Relaxed structures from a DFT study of Te on Sb's site in AlSb (F-43m)

They can include metastable forms and reference structures, such as a clean host or a free molecule. Learned potentials proposed many of the starting structures, and made any amorphous part.

A periodic cell (Al27Sb26Te, charge +1), relaxed in r2SCAN+rVV10:
54
Lattice="9.2372 0 -9.2372 0 9.2372 -9.2372 9.2372 9.2372 0" pbc="T T T"
Te 10.776 10.768 -16.936
Sb 13.866 13.866 -16.912
Sb 16.933 16.932 -16.919
Sb 10.762 7.697 -13.852
Sb 7.697 10.767 -13.855
Sb 16.936 13.867 -13.854
Sb 13.862 16.944 -13.853
Sb 13.869 10.802 -13.844
Sb 10.804 13.867 -13.849
Al 6.16 6.164 -12.317
Al 9.243 9.246 -12.303
Al 12.318 12.317 -12.296
Sb 10.756 4.628 -10.786
Sb 7.694 7.707 -10.782
Sb 13.854 7.702 -10.773
Sb 4.62 10.764 -10.779
Sb 10.78 10.78 -10.771
Sb 16.928 10.8 -10.786
Sb 7.701 13.852 -10.776
Sb 13.861 13.868 -10.776
Sb 10.793 16.93 -10.782
Al 9.24 6.181 -9.241
Al 6.171 9.243 -9.233
Al 12.317 9.24 -9.236
Al 9.238 12.313 -9.238
Al 15.379 12.314 -9.235
Al 12.31 15.38 -9.23
Sb 7.694 4.629 -7.724
Sb 4.622 7.694 -7.715
Sb 10.779 7.705 -7.7
Sb 7.704 10.779 -7.698
Sb 13.849 10.781 -7.698
Sb 10.776 13.846 -7.698
Al 3.079 3.077 -6.157
Al 6.16 6.155 -6.151
Al 12.32 6.181 -6.16
Al 9.239 9.236 -6.164
Al 15.385 9.244 -6.164
Al 6.18 12.316 -6.159
Al 9.246 15.382 -6.164
Al 9.188 3.142 -6.107
Al 3.137 9.191 -6.101
Sb 4.618 4.617 -4.62
Sb 7.704 7.698 -4.626
Sb 10.775 10.776 -4.628
Al 6.158 3.085 -3.079
Al 3.091 6.158 -3.079
Al 9.228 6.155 -3.08
Al 6.162 9.218 -3.079
Al 12.312 9.242 -3.092
Al 9.242 12.313 -3.099
Al 9.186 9.189 -0.054
Al 3.129 3.139 -0.048
Al 6.16 6.157 -0.012

A periodic cell (Al27Sb26Te, charge -1), relaxed in r2SCAN+rVV10:
54
Lattice="9.2372 0 -9.2372 0 9.2372 -9.2372 9.2372 9.2372 0" pbc="T T T"
Al 12.288 12.306 -18.435
Al 15.401 15.402 -18.413
Te 10.654 10.657 -17.061
Sb 13.827 13.822 -16.905
Sb 16.918 16.965 -16.881
Al 12.319 9.304 -15.396
Al 9.281 12.308 -15.424
Al 15.386 12.314 -15.359
Al 12.333 15.39 -15.38
Al 18.457 15.412 -15.4
Sb 10.781 7.728 -13.87
Sb 7.712 10.812 -13.859
Sb 10.811 13.824 -13.882
Sb 13.905 10.742 -13.807
Sb 16.948 13.863 -13.843
Sb 13.871 16.952 -13.84
Al 9.24 3.084 -12.306
Al 6.171 6.166 -12.306
Al 12.342 6.211 -12.29
Al 9.246 9.261 -12.315
Al 12.356 12.315 -12.325
Al 6.188 12.362 -12.291
Al 9.301 15.405 -12.31
Sb 10.792 4.633 -10.775
Sb 7.707 7.719 -10.768
Sb 4.618 10.812 -10.767
Sb 10.789 10.801 -10.775
Sb 7.724 13.906 -10.752
Sb 13.873 13.864 -10.764
Sb 10.83 16.965 -10.788
Sb 13.875 7.726 -10.723
Sb 17.033 10.832 -10.679
Al 3.078 6.174 -9.253
Al 6.17 3.085 -9.234
Al 9.249 6.169 -9.229
Al 6.161 9.261 -9.231
Al 12.312 9.255 -9.223
Al 9.238 12.326 -9.238
Sb 7.706 4.632 -7.684
Sb 4.61 7.727 -7.693
Sb 10.793 7.707 -7.688
Sb 7.701 10.801 -7.686
Sb 13.853 10.804 -7.682
Sb 10.775 13.881 -7.7
Al 9.257 9.255 -6.168
Al 6.152 0.017 -6.139
Al 3.092 3.125 -6.147
Al 6.191 6.21 -6.133
Sb 4.64 4.665 -4.601
Sb 7.758 7.728 -4.604
Sb 10.794 10.804 -4.623
Al 3.097 0.016 -3.086
Al 6.274 9.235 -2.968
Al 8.182 8.135 -1.053

A periodic cell (Al27Sb26Te, atomic moments summing to 0.2 μB), relaxed in r2SCAN+rVV10:
54
Lattice="9.2372 0 -9.2372 0 9.2372 -9.2372 9.2372 9.2372 0" pbc="T T T"
Te 10.773 10.773 -16.945
Sb 13.851 13.86 -16.933
Sb 16.926 16.93 -16.925
Al 15.391 18.471 -15.392
Sb 10.758 7.698 -13.857
Sb 13.859 10.802 -13.858
Sb 10.782 13.858 -13.865
Sb 16.932 13.864 -13.86
Sb 13.858 16.935 -13.858
Sb 7.683 10.775 -13.845
Al 6.161 6.161 -12.317
Al 9.236 9.243 -12.311
Al 12.312 12.32 -12.312
Al 12.322 18.467 -12.327
Sb 10.766 4.63 -10.782
Sb 7.7 7.706 -10.781
Sb 13.849 7.71 -10.773
Sb 4.631 10.77 -10.797
Sb 10.778 10.783 -10.777
Sb 16.925 10.804 -10.791
Sb 7.694 13.863 -10.786
Sb 13.856 13.864 -10.782
Sb 10.787 16.929 -10.79
Al 9.241 6.172 -9.237
Al 6.167 9.24 -9.244
Al 12.319 9.248 -9.232
Al 9.231 12.316 -9.248
Al 15.385 12.321 -9.235
Al 12.31 15.38 -9.24
Sb 7.697 4.632 -7.713
Sb 4.619 7.698 -7.721
Sb 10.784 7.708 -7.697
Sb 7.701 10.782 -7.703
Sb 13.859 10.785 -7.691
Sb 10.778 13.846 -7.702
Al 3.089 3.083 -6.152
Al 6.162 6.159 -6.155
Al 12.317 6.159 -6.161
Al 9.246 9.248 -6.163
Al 6.167 12.32 -6.169
Al 9.239 15.379 -6.168
Al 9.166 3.096 -6.107
Al 3.127 9.182 -6.115
Sb 4.623 4.632 -4.617
Sb 7.703 7.712 -4.632
Sb 10.787 10.783 -4.62
Al 6.157 3.078 -3.082
Al 9.222 6.15 -3.096
Al 3.087 6.16 -3.077
Al 6.155 9.223 -3.086
Al 9.242 12.32 -3.095
Al 3.138 3.097 -0.073
Al 9.178 9.177 -0.06
Al 6.149 6.15 -0.017

A periodic cell (Al64Sb63Te, atomic moments summing to 0.2 μB), relaxed in r2SCAN+rVV10:
128
Lattice="-12.3163 0 12.3163 0 12.3163 12.3163 -12.3163 12.3163 0" pbc="T T T"
Al -6.16 3.076 3.094
Al -0.075 3.111 3.143
Al -3.079 6.158 3.085
Al -6.167 9.24 3.079
Al -9.187 12.268 3.127
Sb -4.62 4.627 4.62
Sb -7.707 7.706 4.611
Sb -10.8 10.784 4.617
Sb -13.874 13.843 4.639
Al -0.013 6.153 6.144
Al -9.224 3.075 6.157
Al -3.085 3.085 6.164
Al -6.165 6.165 6.152
Al -9.236 9.241 6.152
Al -3.086 9.242 6.157
Al -18.474 12.314 6.16
Al -12.326 12.316 6.179
Al -6.163 12.311 6.153
Al -9.243 15.396 6.175
Sb -7.699 4.628 7.694
Sb -10.78 7.703 7.694
Sb -4.625 7.704 7.693
Sb -13.865 10.772 7.704
Sb -7.705 10.784 7.693
Sb -16.939 13.859 7.696
Sb -10.781 13.857 7.711
Sb -13.86 16.945 7.696
Al -6.158 3.085 9.228
Al -15.392 6.154 9.241
Al -9.233 6.157 9.237
Al -3.084 6.163 9.236
Al -12.318 9.239 9.239
Al -6.162 9.242 9.231
Al -0.009 9.232 9.233
Al -15.397 12.318 9.234
Al -9.239 12.311 9.247
Al -3.081 12.316 9.235
Al -12.332 15.397 9.24
Al -6.167 15.39 9.245
Al -9.247 18.47 9.238
Sb -10.789 4.622 10.775
Sb -13.859 7.704 10.773
Sb -7.702 7.706 10.767
Sb -16.929 10.772 10.766
Sb -10.779 10.771 10.783
Sb -4.619 10.781 10.772
Sb -19.995 13.843 10.759
Sb -13.858 13.848 10.775
Sb -7.698 13.847 10.785
Sb -16.943 16.942 10.773
Sb -10.779 16.925 10.776
Sb -13.86 20.018 10.777
Al -9.167 3.111 12.247
Al -12.315 6.173 12.317
Al -6.173 6.156 12.303
Al -15.395 9.238 12.314
Al -9.228 9.24 12.316
Al -3.083 9.235 12.312
Al -18.456 12.314 12.306
Al -12.32 12.311 12.316
Al -6.16 12.307 12.322
Al -0.059 12.255 12.259
Al -15.393 15.398 12.3
Al -9.239 15.388 12.319
Al -3.095 15.398 12.32
Al -12.324 18.464 12.309
Al -6.165 18.471 12.324
Al -9.235 21.531 12.313
Sb -13.86 4.626 13.842
Sb -20.016 10.782 13.831
Te -23.102 13.857 13.847
Sb -16.923 13.855 13.848
Sb -16.938 7.704 13.854
Sb -10.773 7.71 13.859
Sb -13.853 10.769 13.854
Sb -7.695 10.771 13.866
Sb -10.777 13.845 13.857
Sb -4.623 13.854 13.864
Sb -20.014 16.935 13.866
Sb -13.857 16.925 13.854
Sb -7.695 16.922 13.859
Sb -16.946 20.009 13.852
Sb -10.778 20.002 13.855
Sb -13.86 23.09 13.876
Al -9.238 6.163 15.394
Al -12.319 9.238 15.403
Al -15.388 12.31 15.392
Al -9.235 12.308 15.4
Al -18.46 15.393 15.386
Al -12.316 15.387 15.394
Al -15.394 18.47 15.386
Al -9.234 18.461 15.399
Al -18.478 21.545 15.402
Al -12.319 21.532 15.398
Al -15.409 24.627 15.408
Sb -13.865 7.705 16.934
Sb -16.941 10.782 16.927
Sb -10.771 10.768 16.938
Sb -13.851 13.847 16.934
Sb -7.697 13.845 16.937
Sb -20.014 13.88 16.936
Sb -23.084 16.932 16.932
Sb -16.931 16.934 16.929
Sb -10.775 16.922 16.937
Sb -20.011 20.002 16.938
Sb -13.862 20.005 16.937
Sb -16.941 23.085 16.944
Al -12.313 12.308 18.471
Al -15.391 15.391 18.465
Al -18.473 18.464 18.475
Al -12.311 18.47 18.469
Al -21.547 21.544 18.472
Al -15.395 21.547 18.476
Sb -13.861 10.782 20.013
Sb -16.942 13.864 20.008
Sb -10.77 13.852 20.008
Sb -20.015 16.936 20.022
Sb -13.86 16.939 20.004
Sb -23.099 20.009 20.003
Sb -16.934 20.005 20.014
Sb -20.006 23.085 20.009
Al -12.313 15.398 21.536
Al -21.541 24.626 21.538
Al -18.473 21.547 21.553
Sb -13.859 13.879 23.09
Sb -16.946 16.94 23.092
Sb -20.011 20.005 23.087
Sb -23.075 23.089 23.088

A periodic cell (Al64Sb63Te, charge +1), relaxed in r2SCAN+rVV10:
128
Lattice="-12.3163 0 12.3163 0 12.3163 12.3163 -12.3163 12.3163 0" pbc="T T T"
Al -0.05 3.134 3.132
Al -6.161 9.229 3.089
Al -9.181 12.266 3.136
Sb -4.62 4.619 4.606
Sb -7.707 7.686 4.616
Sb -10.791 10.774 4.625
Sb -13.859 13.842 4.622
Al -6.159 0.014 6.157
Al -3.078 3.096 6.158
Al -12.313 6.161 6.161
Al -6.159 6.153 6.155
Al -15.394 9.247 6.162
Al -9.224 9.237 6.164
Al -3.078 9.226 6.154
Al -12.312 12.322 6.176
Al -6.15 12.31 6.163
Al -9.237 15.396 6.178
Sb -7.71 4.619 7.688
Sb -10.777 7.705 7.7
Sb -4.619 7.691 7.69
Sb -13.859 10.785 7.705
Sb -7.689 10.779 7.705
Sb -16.937 13.872 7.698
Sb -10.773 13.857 7.71
Sb -13.844 16.937 7.7
Al -6.167 3.094 9.235
Al -15.396 6.165 9.236
Al -9.236 6.159 9.234
Al -3.086 6.151 9.233
Al -18.473 9.248 9.236
Al -12.314 9.246 9.242
Al -6.157 9.223 9.235
Al -0.013 9.231 9.235
Al -15.395 12.334 9.239
Al -9.231 12.317 9.244
Al -3.081 12.306 9.231
Al -12.311 15.401 9.246
Al -6.158 15.399 9.239
Sb -10.797 4.62 10.774
Sb -13.857 7.704 10.775
Sb -7.704 7.692 10.779
Sb -16.931 10.786 10.773
Sb -10.776 10.784 10.78
Sb -4.623 10.771 10.769
Sb -20.013 13.841 10.775
Sb -13.854 13.867 10.781
Sb -7.694 13.861 10.777
Sb -16.943 16.935 10.782
Sb -10.77 16.941 10.779
Sb -13.859 20.001 10.776
Al -9.187 3.132 12.268
Al -18.473 6.163 12.318
Al -12.313 6.178 12.318
Al -6.157 6.164 12.316
Al -15.393 9.246 12.316
Al -9.234 9.245 12.314
Al -3.082 9.232 12.305
Al -18.46 12.321 12.321
Al -12.314 12.325 12.317
Al -6.161 12.312 12.309
Al -0.052 12.265 12.265
Al -15.395 15.402 12.319
Al -9.236 15.397 12.314
Al -3.096 15.393 12.315
Al -12.32 18.465 12.318
Al -9.242 21.536 12.32
Sb -13.857 4.621 13.835
Sb -20.012 10.772 13.84
Sb -7.697 16.938 13.848
Sb -16.932 7.704 13.854
Sb -10.773 7.709 13.853
Sb -13.853 10.783 13.853
Sb -7.698 10.783 13.855
Te -23.092 13.853 13.859
Sb -16.925 13.855 13.859
Sb -10.777 13.866 13.854
Sb -4.628 13.855 13.852
Sb -20.011 16.939 13.876
Sb -13.86 16.936 13.863
Sb -16.935 20.02 13.862
Sb -10.78 20.003 13.858
Sb -13.86 23.088 13.871
Al -15.394 6.162 15.397
Al -9.238 6.178 15.394
Al -12.316 9.244 15.391
Al -6.161 9.245 15.396
Al -15.393 12.31 15.4
Al -9.241 12.321 15.389
Al -3.095 12.32 15.392
Al -18.456 15.395 15.396
Al -12.319 15.395 15.395
Al -6.164 15.399 15.39
Al -15.395 18.478 15.399
Al -9.241 18.462 15.395
Al -12.314 21.537 15.396
Sb -13.847 7.697 16.927
Sb -16.935 10.769 16.936
Sb -10.775 10.779 16.928
Sb -20.005 13.876 16.944
Sb -13.857 13.856 16.932
Sb -7.7 13.858 16.926
Sb -23.072 16.939 16.939
Sb -16.934 16.941 16.941
Sb -10.785 16.933 16.937
Sb -20.011 20.018 16.938
Sb -13.858 20.016 16.943
Sb -16.938 23.099 16.94
Al -12.317 6.164 18.476
Al -9.238 9.243 18.47
Al -12.319 12.312 18.466
Al -15.391 15.396 18.472
Al -9.24 15.392 18.465
Al -18.472 18.481 18.478
Sb -13.857 10.772 20.005
Sb -16.932 13.862 20.015
Sb -10.779 13.853 20.003
Sb -20.01 16.943 20.017
Sb -13.858 16.941 20.013
Sb -23.088 20.019 20.013
Sb -16.933 20.024 20.016
Sb -20.011 23.098 20.008
Al -9.241 12.318 21.538
Al -12.315 15.393 21.534
Al -21.552 18.481 21.557
Sb -13.86 13.871 23.086
Sb -16.935 16.942 23.091
Sb -20.007 20.021 23.091
Sb -23.079 23.086 23.088

A periodic cell (Al64Sb63Te, charge -1), relaxed in r2SCAN+rVV10:
128
Lattice="-12.3163 0 12.3163 0 12.3163 12.3163 -12.3163 12.3163 0" pbc="T T T"
Al -6.156 3.087 3.077
Al -9.243 6.176 3.073
Sb -4.619 4.632 4.62
Sb -7.697 7.705 4.619
Sb -10.783 10.783 4.601
Sb -13.853 13.855 4.598
Al -3.069 3.089 6.15
Al -12.321 12.316 6.148
Al -9.242 3.088 6.16
Al -6.149 6.179 6.167
Al -9.234 9.253 6.152
Al -6.147 12.314 6.17
Al -9.227 15.383 6.169
Sb -7.697 4.632 7.696
Sb -10.781 7.702 7.689
Sb -4.604 7.707 7.712
Sb -13.864 10.78 7.692
Sb -7.692 10.771 7.704
Sb -10.775 13.84 7.7
Sb -16.939 13.866 7.693
Sb -13.848 16.934 7.698
Al -6.168 3.089 9.246
Al -9.239 6.161 9.245
Al -12.318 9.243 9.234
Al -15.397 12.327 9.236
Al -9.226 12.313 9.247
Al -12.307 15.395 9.237
Al -6.157 9.24 9.256
Al -2.974 12.287 9.343
Al -15.382 18.473 9.252
Sb -10.773 4.602 10.783
Sb -13.859 7.7 10.774
Sb -7.696 7.688 10.787
Sb -16.94 10.781 10.77
Sb -10.773 10.773 10.784
Sb -4.626 10.77 10.795
Sb -20.035 13.855 10.78
Sb -13.852 13.862 10.782
Sb -7.693 13.861 10.784
Sb -16.937 16.934 10.783
Sb -10.77 16.936 10.774
Sb -13.851 20.021 10.782
Al -1.023 11.285 11.296
Al -12.321 6.148 12.312
Al -15.398 9.243 12.316
Al -9.233 9.231 12.326
Al -18.485 12.316 12.312
Al -12.311 12.319 12.322
Al -6.17 12.302 12.317
Al -15.399 15.395 12.325
Al -9.231 15.404 12.316
Al -3.083 15.387 12.314
Al -18.488 18.454 12.332
Al -12.33 18.466 12.304
Al -9.24 21.543 12.301
Al -15.362 21.587 12.346
Al -21.572 15.375 12.352
Te -23.178 13.751 13.771
Sb -16.94 19.994 13.845
Sb -10.79 20.013 13.843
Sb -13.849 4.602 13.86
Sb -16.943 7.705 13.855
Sb -10.777 7.683 13.856
Sb -20.033 10.782 13.851
Sb -13.848 10.773 13.86
Sb -7.698 10.77 13.872
Sb -16.933 13.84 13.858
Sb -10.773 13.866 13.86
Sb -4.631 13.852 13.856
Sb -20.023 16.908 13.871
Sb -13.861 16.936 13.862
Sb -7.698 16.948 13.861
Sb -13.83 23.117 13.909
Al -15.387 6.161 15.395
Al -12.306 9.231 15.4
Al -18.48 9.255 15.4
Al -21.56 12.343 15.389
Al -15.385 12.314 15.406
Al -9.233 12.32 15.4
Al -3.092 12.304 15.391
Al -24.597 15.375 15.378
Al -18.465 15.383 15.407
Al -12.318 15.405 15.4
Al -21.548 18.468 15.402
Al -15.413 18.468 15.4
Al -18.467 21.53 15.393
Al -12.332 21.542 15.393
Sb -13.845 7.688 16.938
Sb -16.928 10.773 16.942
Sb -10.761 10.77 16.935
Sb -20.011 13.847 16.939
Sb -13.848 13.862 16.939
Sb -7.696 13.869 16.938
Sb -23.079 16.909 16.927
Sb -16.924 16.913 16.949
Sb -10.773 16.948 16.933
Sb -20.007 20.004 16.942
Sb -13.861 20.001 16.938
Sb -16.946 23.089 16.937
Al -15.377 9.24 18.476
Al -12.317 12.302 18.462
Al -6.162 12.314 18.471
Al -15.408 15.363 18.503
Al -24.617 18.455 18.464
Al -18.471 18.455 18.477
Al -12.328 18.468 18.476
Al -21.557 21.53 18.482
Al -15.402 21.546 18.471
Sb -13.838 10.77 20.007
Sb -16.901 13.791 20.049
Sb -10.776 13.851 20.001
Sb -19.999 16.914 20.025
Sb -13.853 16.923 20.012
Sb -23.104 19.996 20.013
Sb -16.932 19.999 20.018
Sb -20.012 23.088 20.004
Al -9.241 12.304 21.541
Al -18.447 15.363 21.541
Al -12.318 15.386 21.549
Al -21.549 18.467 21.538
Al -18.478 21.546 21.549
Al -15.392 18.457 21.558
Al -24.604 21.589 21.59
Sb -16.937 16.923 23.096
Sb -20.011 20.001 23.089
Sb -23.04 23.12 23.121
Sb -13.791 13.917 23.157
Al -18.471 18.47 24.624

A periodic cell (Al27Sb26Te, charge -1), relaxed in r2SCAN+rVV10:
54
Lattice="9.2372 0 -9.2372 0 9.2372 -9.2372 9.2372 9.2372 0" pbc="T T T"
Al 15.442 15.406 -18.434
Te 10.954 10.774 -16.965
Sb 13.888 13.902 -16.869
Sb 16.958 16.92 -16.849
Al 6.145 9.183 -15.27
Al 12.212 15.296 -15.287
Sb 10.517 13.667 -14.065
Sb 10.82 7.728 -13.846
Sb 7.699 10.769 -13.789
Sb 13.874 10.846 -13.807
Sb 16.966 13.889 -13.818
Sb 13.778 16.879 -13.816
Al 12.207 12.447 -12.406
Al 9.352 15.343 -12.353
Al 6.152 6.181 -12.281
Al 12.377 6.202 -12.279
Al 3.075 9.213 -12.255
Al 9.271 9.254 -12.284
Al 15.449 9.289 -12.294
Al 6.209 12.332 -12.272
Sb 10.843 4.625 -10.751
Sb 7.753 7.679 -10.753
Sb 4.697 10.748 -10.77
Sb 10.833 10.808 -10.765
Sb 16.974 10.88 -10.779
Sb 13.809 13.878 -10.798
Sb 13.921 7.743 -10.736
Sb 7.75 13.893 -10.748
Sb 10.715 16.988 -10.721
Al 3.078 6.207 -9.253
Al 3.246 12.352 -9.266
Al 6.197 3.22 -9.235
Al 9.299 6.162 -9.195
Al 6.229 9.224 -9.203
Al 12.386 9.295 -9.196
Al 9.274 12.323 -9.221
Al 9.142 0.099 -9.128
Sb 4.688 7.664 -7.684
Sb 10.853 7.718 -7.674
Sb 7.747 10.784 -7.664
Sb 13.971 10.818 -7.653
Sb 10.833 13.861 -7.683
Sb 7.808 4.64 -7.613
Al 8.101 1.952 -7.201
Al 3.148 3.094 -6.137
Al 0.058 6.141 -6.131
Al 6.233 6.159 -6.113
Al 3.215 9.212 -6.118
Al 9.285 9.229 -6.132
Al 6.205 12.331 -6.134
Sb 4.664 4.641 -4.574
Sb 7.748 7.718 -4.562
Sb 10.841 10.784 -4.611
Al 0.073 3.106 -3.096

A periodic cell (Al27Sb26Te, charge -1), relaxed in r2SCAN+rVV10:
54
Lattice="9.2372 0 -9.2372 0 9.2372 -9.2372 9.2372 9.2372 0" pbc="T T T"
Te 11.107 10.703 -17.081
Sb 13.952 13.888 -16.936
Sb 16.931 16.947 -16.841
Al 12.248 15.282 -15.418
Al 15.309 18.399 -15.307
Sb 10.601 13.622 -14.118
Sb 10.805 7.754 -13.862
Sb 7.603 10.729 -13.778
Sb 13.936 10.792 -13.825
Sb 16.988 13.866 -13.835
Sb 13.723 16.86 -13.84
Al 12.247 12.337 -12.434
Al 9.37 15.316 -12.404
Al 9.233 9.254 -12.299
Al 6.159 12.331 -12.282
Al 15.368 15.392 -12.345
Al 12.204 18.365 -12.256
Sb 13.74 13.904 -10.862
Sb 10.839 4.635 -10.765
Sb 7.702 7.676 -10.803
Sb 13.899 7.727 -10.764
Sb 4.643 10.714 -10.848
Sb 10.799 10.792 -10.786
Sb 16.973 10.846 -10.761
Sb 7.744 13.879 -10.807
Sb 10.524 17.028 -10.733
Al 15.333 12.413 -9.351
Al 12.189 15.489 -9.377
Al 9.265 6.187 -9.251
Al 3.289 12.367 -9.329
Al 6.244 15.441 -9.251
Al 6.171 9.222 -9.247
Al 12.356 9.275 -9.226
Al 9.247 12.328 -9.243
Al 8.442 0.943 -8.265
Sb 7.634 4.705 -7.787
Sb 4.616 7.642 -7.763
Sb 10.81 7.712 -7.706
Sb 7.721 10.761 -7.715
Sb 13.928 10.803 -7.704
Sb 10.804 13.877 -7.723
Al 8.894 2.772 -6.466
Al 3.115 3.096 -6.184
Al 6.166 6.195 -6.173
Al 9.258 9.237 -6.151
Al 6.228 12.317 -6.156
Al 0.052 6.164 -6.146
Al 3.241 9.197 -6.135
Sb 4.643 4.638 -4.621
Sb 7.74 7.674 -4.616
Sb 10.828 10.779 -4.636
Al 0.073 3.084 -3.077
Al 3.122 6.195 -3.085
Al 6.25 9.234 -3.045

A periodic cell (Al27Sb26Te, atomic moments summing to 0.3 μB), relaxed in r2SCAN+rVV10:
54
Lattice="9.2372 0 -9.2372 0 9.2372 -9.2372 9.2372 9.2372 0" pbc="T T T"
Al 12.295 12.3 -18.46
Al 15.38 15.382 -18.454
Te 10.648 10.658 -17.068
Sb 13.822 13.826 -16.924
Sb 16.875 16.89 -16.855
Al 6.152 9.257 -15.365
Al 12.297 9.267 -15.416
Al 9.258 12.301 -15.418
Al 15.396 12.325 -15.386
Al 12.328 15.397 -15.386
Sb 10.781 7.714 -13.858
Sb 13.838 10.786 -13.874
Sb 10.791 13.83 -13.889
Sb 7.715 10.793 -13.849
Sb 16.944 13.865 -13.847
Sb 13.872 16.943 -13.843
Al 6.173 6.167 -12.304
Al 12.344 6.186 -12.299
Al 9.25 9.25 -12.306
Al 3.112 9.256 -12.324
Al 15.398 9.255 -12.316
Al 6.184 12.347 -12.293
Al 12.327 12.326 -12.317
Al 9.26 15.385 -12.33
Sb 10.785 4.634 -10.77
Sb 7.708 7.712 -10.769
Sb 13.875 7.722 -10.753
Sb 4.629 10.792 -10.763
Sb 10.79 10.792 -10.769
Sb 16.901 10.866 -10.812
Sb 7.721 13.887 -10.755
Sb 13.867 13.865 -10.77
Sb 10.859 16.893 -10.834
Al 6.15 3.1 -9.215
Al 3.095 6.151 -9.224
Al 9.248 6.174 -9.228
Al 6.172 9.249 -9.227
Al 12.322 9.249 -9.226
Al 9.246 12.324 -9.231
Sb 7.709 4.632 -7.69
Sb 4.62 7.715 -7.694
Sb 10.79 7.71 -7.686
Sb 7.708 10.793 -7.687
Sb 13.862 10.789 -7.681
Sb 10.789 13.861 -7.688
Al 9.25 9.249 -6.154
Al 3.098 3.096 -6.142
Al 0.014 6.151 -6.146
Al 6.178 6.186 -6.132
Sb 4.637 4.638 -4.603
Sb 7.724 7.722 -4.6
Sb 10.796 10.787 -4.615
Al 0.025 3.099 -3.089
Al 8.577 8.567 -0.66

A periodic cell (Al27Sb26Te, charge +1), relaxed in HSE06:
54
Lattice="9.2372 0 -9.2372 0 9.2372 -9.2372 9.2372 9.2372 0" pbc="T T T"
Te 10.776 10.768 -16.936
Sb 13.866 13.866 -16.912
Sb 16.933 16.932 -16.919
Sb 10.762 7.697 -13.852
Sb 7.697 10.767 -13.855
Sb 16.936 13.867 -13.854
Sb 13.862 16.944 -13.853
Sb 13.869 10.802 -13.844
Sb 10.804 13.867 -13.849
Al 6.16 6.164 -12.317
Al 9.243 9.246 -12.303
Al 12.318 12.317 -12.296
Sb 10.756 4.628 -10.786
Sb 7.694 7.707 -10.782
Sb 13.854 7.702 -10.773
Sb 4.62 10.764 -10.779
Sb 10.78 10.78 -10.771
Sb 16.928 10.8 -10.786
Sb 7.701 13.852 -10.776
Sb 13.861 13.868 -10.776
Sb 10.793 16.93 -10.782
Al 9.24 6.181 -9.241
Al 6.171 9.243 -9.233
Al 12.317 9.24 -9.236
Al 9.238 12.313 -9.238
Al 15.379 12.314 -9.235
Al 12.31 15.38 -9.23
Sb 7.694 4.629 -7.724
Sb 4.622 7.694 -7.715
Sb 10.779 7.705 -7.7
Sb 7.704 10.779 -7.698
Sb 13.849 10.781 -7.698
Sb 10.776 13.846 -7.698
Al 3.079 3.077 -6.157
Al 6.16 6.155 -6.151
Al 12.32 6.181 -6.16
Al 9.239 9.236 -6.164
Al 15.385 9.244 -6.164
Al 6.18 12.316 -6.159
Al 9.246 15.382 -6.164
Al 9.188 3.142 -6.107
Al 3.137 9.191 -6.101
Sb 4.618 4.617 -4.62
Sb 7.704 7.698 -4.626
Sb 10.775 10.776 -4.628
Al 6.158 3.085 -3.079
Al 3.091 6.158 -3.079
Al 9.228 6.155 -3.08
Al 6.162 9.218 -3.079
Al 12.312 9.242 -3.092
Al 9.242 12.313 -3.099
Al 9.186 9.189 -0.054
Al 3.129 3.139 -0.048
Al 6.16 6.157 -0.012

A periodic cell (Al27Sb26Te, net moment 1 μB), relaxed in HSE06:
54
Lattice="9.2372 0 -9.2372 0 9.2372 -9.2372 9.2372 9.2372 0" pbc="T T T"
Te 10.774 10.784 -16.943
Sb 13.85 13.857 -16.938
Sb 16.927 16.936 -16.929
Al 6.156 9.236 -15.389
Sb 10.766 7.7 -13.859
Sb 13.855 10.8 -13.86
Sb 10.778 13.857 -13.869
Sb 16.935 13.862 -13.861
Sb 13.855 16.938 -13.859
Sb 7.68 10.777 -13.843
Al 6.161 6.163 -12.319
Al 3.087 9.236 -12.322
Al 9.231 9.242 -12.318
Al 12.307 12.322 -12.314
Sb 10.775 4.625 -10.779
Sb 7.7 7.705 -10.779
Sb 13.853 7.709 -10.777
Sb 4.634 10.776 -10.798
Sb 10.774 10.78 -10.78
Sb 16.932 10.801 -10.783
Sb 7.69 13.862 -10.787
Sb 13.855 13.864 -10.781
Sb 10.785 16.933 -10.791
Al 6.152 3.085 -9.232
Al 9.24 6.164 -9.239
Al 6.161 9.242 -9.248
Al 12.318 9.246 -9.236
Al 9.23 12.321 -9.25
Al 12.309 15.386 -9.24
Sb 7.698 4.628 -7.704
Sb 4.619 7.699 -7.716
Sb 10.78 7.706 -7.699
Sb 7.699 10.781 -7.708
Sb 13.86 10.781 -7.693
Sb 10.777 13.849 -7.7
Al 3.089 3.083 -6.152
Al 6.161 6.157 -6.154
Al 12.317 6.158 -6.163
Al 9.241 9.246 -6.163
Al 6.165 12.32 -6.172
Al 9.239 15.387 -6.168
Al 9.161 3.087 -6.1
Al 3.122 9.19 -6.123
Sb 4.624 4.629 -4.616
Sb 7.701 7.708 -4.627
Sb 10.784 10.78 -4.62
Al 0.008 3.083 -3.09
Al 6.156 3.073 -3.084
Al 9.224 6.148 -3.093
Al 3.088 6.157 -3.078
Al 6.158 9.23 -3.085
Al 3.145 3.086 -0.076
Al 9.189 9.184 -0.052
Al 6.151 6.15 -0.015
